Relaxed structures: Ta3Nb

In Ta3Nb, every Nb atom was replaced by Mo or Ru. Each began in the structure of Ta3Nb, and the atoms and the lattice relaxed within its symmetry.

Ta3Nb (Fm-3m), relaxed in AM05+SOC (VASP):
{"group": "Fm-3m", "cell": {"a": 6.548}, "sites": [["Nb", "4b", 0, 0, 0.5], ["Ta", "4a", 0, 0, 0], ["Ta", "8c", 0.25, 0.25, 0.25]]}

Ta3Nb (Fm-3m), relaxed in SCAN+rVV10 (VASP):
{"group": "Fm-3m", "cell": {"a": 6.547}, "sites": [["Nb", "4b", 0, 0, 0.5], ["Ta", "4a", 0, 0, 0], ["Ta", "8c", 0.25, 0.25, 0.25]]}

Ta3Nb (Fm-3m), relaxed in LAK (VASP):
{"group": "Fm-3m", "cell": {"a": 6.723}, "sites": [["Nb", "4b", 0, 0, 0.5], ["Ta", "4a", 0, 0, 0], ["Ta", "8c", 0.25, 0.25, 0.25]]}

Ta3Nb (Fm-3m), relaxed in rev-vdW-DF2 (CP2K):
{"group": "Fm-3m", "cell": {"a": 6.605}, "sites": [["Nb", "4b", 0, 0, 0.5], ["Ta", "4a", 0, 0, 0], ["Ta", "8c", 0.25, 0.25, 0.25]]}

Ta3Mo (Fm-3m), relaxed in AM05+SOC (VASP):
{"group": "Fm-3m", "cell": {"a": 6.462}, "sites": [["Mo", "4b", 0, 0, 0.5], ["Ta", "4a", 0, 0, 0], ["Ta", "8c", 0.25, 0.25, 0.25]]}

Ta3Mo (Fm-3m), relaxed in SCAN+rVV10 (VASP):
{"group": "Fm-3m", "cell": {"a": 6.462}, "sites": [["Mo", "4b", 0, 0, 0.5], ["Ta", "4a", 0, 0, 0], ["Ta", "8c", 0.25, 0.25, 0.25]]}

Ta3Mo (Fm-3m), relaxed in LAK (VASP):
{"group": "Fm-3m", "cell": {"a": 6.624}, "sites": [["Mo", "4b", 0, 0, 0.5], ["Ta", "4a", 0, 0, 0], ["Ta", "8c", 0.25, 0.25, 0.25]]}

Ta3Mo (Fm-3m), relaxed in rev-vdW-DF2 (CP2K):
{"group": "Fm-3m", "cell": {"a": 6.516}, "sites": [["Mo", "4b", 0, 0, 0.5], ["Ta", "4a", 0, 0, 0], ["Ta", "8c", 0.25, 0.25, 0.25]]}

Ta3Ru (Fm-3m), relaxed in AM05+SOC (VASP):
{"group": "Fm-3m", "cell": {"a": 6.384}, "sites": [["Ru", "4b", 0, 0, 0.5], ["Ta", "4a", 0, 0, 0], ["Ta", "8c", 0.25, 0.25, 0.25]]}

Ta3Ru (Fm-3m), relaxed in SCAN+rVV10 (VASP):
{"group": "Fm-3m", "cell": {"a": 6.378}, "sites": [["Ru", "4b", 0, 0, 0.5], ["Ta", "4a", 0, 0, 0], ["Ta", "8c", 0.25, 0.25, 0.25]]}

Ta3Ru (Fm-3m), relaxed in LAK (VASP):
{"group": "Fm-3m", "cell": {"a": 6.529}, "sites": [["Ru", "4b", 0, 0, 0.5], ["Ta", "4a", 0, 0, 0], ["Ta", "8c", 0.25, 0.25, 0.25]]}

Ta3Ru (Fm-3m), relaxed in rev-vdW-DF2 (CP2K):
{"group": "Fm-3m", "cell": {"a": 6.433}, "sites": [["Ru", "4b", 0, 0, 0.5], ["Ta", "4a", 0, 0, 0], ["Ta", "8c", 0.25, 0.25, 0.25]]}

Ta3Ru (Fm-3m), held on the lattice of Ta3Nb, relaxed in r2SCAN (our DFT code):
{"group": "Fm-3m", "cell": {"a": 6.609}, "sites": [["Ru", "4b", 0, 0, 0.5], ["Ta", "4a", 0, 0, 0], ["Ta", "8c", 0.25, 0.25, 0.25]]}

Ta3Ru (Fm-3m), held on the lattice of Ta3Nb, relaxed in PBEsol (our DFT code):
{"group": "Fm-3m", "cell": {"a": 6.558}, "sites": [["Ru", "4b", 0, 0, 0.5], ["Ta", "4a", 0, 0, 0], ["Ta", "8c", 0.25, 0.25, 0.25]]}

Ta3Ru (Fm-3m), held on the lattice of Ta3Nb, relaxed in AM05+SOC (VASP):
{"group": "Fm-3m", "cell": {"a": 6.548}, "sites": [["Ru", "4b", 0, 0, 0.5], ["Ta", "4a", 0, 0, 0], ["Ta", "8c", 0.25, 0.25, 0.25]]}

Ta3Ru (Fm-3m), held on the lattice of Ta3Nb, relaxed in SCAN+rVV10 (VASP):
{"group": "Fm-3m", "cell": {"a": 6.547}, "sites": [["Ru", "4b", 0, 0, 0.5], ["Ta", "4a", 0, 0, 0], ["Ta", "8c", 0.25, 0.25, 0.25]]}

Ta3Ru (Fm-3m), held on the lattice of Ta3Nb, relaxed in LAK (VASP):
{"group": "Fm-3m", "cell": {"a": 6.723}, "sites": [["Ru", "4b", 0, 0, 0.5], ["Ta", "4a", 0, 0, 0], ["Ta", "8c", 0.25, 0.25, 0.25]]}

Ta3Ru (Fm-3m), held on the lattice of Ta3Nb, relaxed in rev-vdW-DF2 (CP2K):
{"group": "Fm-3m", "cell": {"a": 6.605}, "sites": [["Ru", "4b", 0, 0, 0.5], ["Ta", "4a", 0, 0, 0], ["Ta", "8c", 0.25, 0.25, 0.25]]}
